Relaxed structures: Ba3CdF8

In Ba3CdF8, one Ba atom in 6 (site 1 of 3) was replaced by K, La or Lu. All runs used one cell of 24 atoms, in which the atoms and the lattice relaxed.

K substituting for Ba (site 1 of 3) in Ba3CdF8 (Pm), 1 in 6, spin-polarized, relaxed in PBEsol (GPAW):
24
Lattice="-6.578 3.9638 -0.1488 6.578 3.9638 0.1488 -0.1758 -3.9638 -7.5622" pbc="T T T"
F -0.913 -1.982 -7.022
F -0.955 1.982 -7.004
K 1.581 -1.982 -6.766
Ba 1.564 1.982 -6.687
F -3.143 -0.102 -6.212
F 3.435 0.102 -6.063
F 0.028 0.098 -4.818
F 0.028 3.866 -4.818
Ba -1.981 1.982 -4.657
Ba 4.767 1.982 -4.495
F -4.616 1.982 -4.223
F 2.057 1.982 -4.061
F -2.85 3.975 -3.241
Cd 1.457 0.004 -3.13
Cd 1.457 3.96 -3.13
F 3.728 3.953 -3.093
F -0.382 1.982 -2.543
F -0.355 5.946 -2.513
F -3.177 1.982 -1.176
F 3.441 1.982 -1.06
F -5.412 3.903 -1.125
Ba -1.518 3.95 -0.966
F 1.166 4.025 -0.976
Ba 5.06 3.978 -0.817

La substituting for Ba (site 1 of 3) in Ba3CdF8 (Pm), 1 in 6, spin-polarized, relaxed in PBEsol (GPAW):
24
Lattice="-6.5517 3.9604 -0.2323 6.5517 3.9604 0.2323 -0.2689 -3.9604 -7.6208" pbc="T T T"
F -0.961 -1.98 -7.059
F -1.067 1.98 -7.081
La 1.425 -1.98 -6.701
Ba 1.429 1.98 -6.712
F -3.436 0.187 -6.382
F 3.116 -0.187 -6.15
F 0.102 -0.128 -5.242
F 0.102 4.089 -5.242
Ba -1.929 1.98 -4.69
F -4.582 1.98 -4.511
Ba 4.671 1.98 -4.421
F 2.03 1.98 -4.159
F -2.785 -0.004 -3.314
F -2.785 3.964 -3.314
Cd 1.399 0.016 -3.108
Cd 1.399 3.944 -3.108
F -0.34 1.98 -2.628
F -0.368 5.941 -2.548
F -3.13 1.98 -1.112
Ba -1.547 3.964 -0.992
F 3.286 1.98 -0.758
Ba 5.005 3.957 -0.759
F -5.406 4.123 -0.845
F 1.146 3.798 -0.613

Lu substituting for Ba (site 1 of 3) in Ba3CdF8 (Pm), 1 in 6, relaxed in PBEsol (GPAW):
24
Lattice="-6.3395 4.0676 -0.1107 6.3395 4.0676 0.1107 -0.1247 -4.0676 -7.7861" pbc="T T T"
Lu 1.623 -2.034 -7.249
F -1.007 2.034 -7.188
F -0.569 -2.034 -7.102
Ba 1.473 2.034 -6.856
F -3.318 0.422 -6.696
F 3.022 -0.422 -6.586
F -4.837 2.034 -5.187
F -0.012 0.335 -4.934
F -0.012 3.733 -4.934
Ba -2.053 2.034 -4.794
F 2.431 2.034 -4.497
Ba 5.121 2.034 -4.463
F -2.638 -0.004 -3.328
F -2.638 4.071 -3.328
Cd 1.455 0.409 -3.159
Cd 1.455 3.659 -3.159
F -0.18 2.034 -2.532
F -0.213 6.101 -2.29
F 3.107 2.034 -1.148
Ba -1.493 4.083 -0.957
F -2.973 2.034 -0.946
Ba 4.847 4.053 -0.847
F -5.213 4.288 -0.682
F 1.126 3.847 -0.572
